Computed properties of ReMoFe2Pt4 (P4/mmm)

This crystal was modelled from WFePt2 (P4/mmm) by making a 1 + 1 superlattice of W and Mo (001) planes, then replacing W by Re.

How was it computed?
Structure relaxed by PBEsol in our DFT code. Also run on that structure: TM (VASP). Relaxed separately: the hybrid HSE06 (our DFT code) and the machine-learned potential PET-OMat-S.

Computing times, on virtual CPUs of a shared AMD EPYC server
Method | k-points | One run
PBEsol (our DFT code) | 14×14×3 | 81 s on 1 CPU
TM (VASP) | 14×14×3 | not given
r2SCAN (VASP) | 14×14×3 | not given
HSE06 (our DFT code) | 11×11×3 | 45 s on 16 CPUs
PET-OMat-S | n/a | under 1 s on 1 CPU
PBEsol+DMFT (w2dynamics) | 14×14×2 | not given
One run is the wall time to compute the 8-atom cell from scratch, at fixed geometry with those k-points, plus any analysis of its bands, orbitals and charges, which differs between methods. DMFT's k-points and times are for primitive cells, which can have fewer atoms, and one run covers its bands and all the iterations of its loop.

HSE06 tends to make a metal's bands too wide and its moments too large, so a GGA is often nearer to measurement. TM is Tao and Mo's meta-GGA, which comes from an expansion of the density matrix. The density of states is a broadened average over interpolated bands, and can be 20% or more from the value at the Fermi level itself. Bulk ReMoFe2Pt4 was computed with parallel spins. At its relaxed geometry under PBEsol, the lower of two antiparallel starts ends within 15 meV per magnetic atom, so the true order is left open.

Where are the atoms?
The crystal is tetragonal (P4/mmm). Its primitive cell in extended XYZ format, in Å:
8
Lattice="2.701 0 0 0 2.701 0 0 0 15.4486" pbc="T T T"
Fe 0 0 3.868
Fe 0 0 11.581
Mo 0 0 0
Re 0 0 7.724
Pt 1.35 1.35 1.998
Pt 1.35 1.35 9.684
Pt 1.35 1.35 5.765
Pt 1.35 1.35 13.45

What does the calculation predict?
Property | Method and value
Formation energy (eV/atom) | PBEsol gives −0.196, HSE06 gives −0.374, PET-OMat-S gives −0.194
Spin moment per atom (μB) | PBEsol gives 0.80, HSE06 gives 0.88, TM gives 0.82
Volume per atom (Å³) | PBEsol gives 14.09, HSE06 gives 14.52, PET-OMat-S gives 14.63
Bulk modulus (GPa) | PBEsol gives 270, PET-OMat-S gives 224
Density of states at E_F (states/eV per atom) | PBEsol gives 0.68, HSE06 gives 0.41, TM gives 0.61
Shear modulus (GPa) | PBEsol gives 143, PET-OMat-S gives 113

It has no band gap in PBEsol, and the states at the Fermi level are mainly Fe d and Pt d. It has none in HSE06 either. Dynamical mean-field theory (PBEsol+DMFT in w2dynamics; U = 6.6 eV and J = 0.82 eV on Fe d; U = 3.2 eV and J = 0.53 eV on Mo d) describes the paramagnet at 600 K. Such results depend on U and J. The paramagnet is a bad metal, in which d electrons of Fe scatter too strongly to form quasiparticles, so it has no mass enhancement. It has unscreened d moments of up to 2.6 μB.

What is known of its stability?
At 0 K, PBEsol finds no imaginary vibration at the zone centre.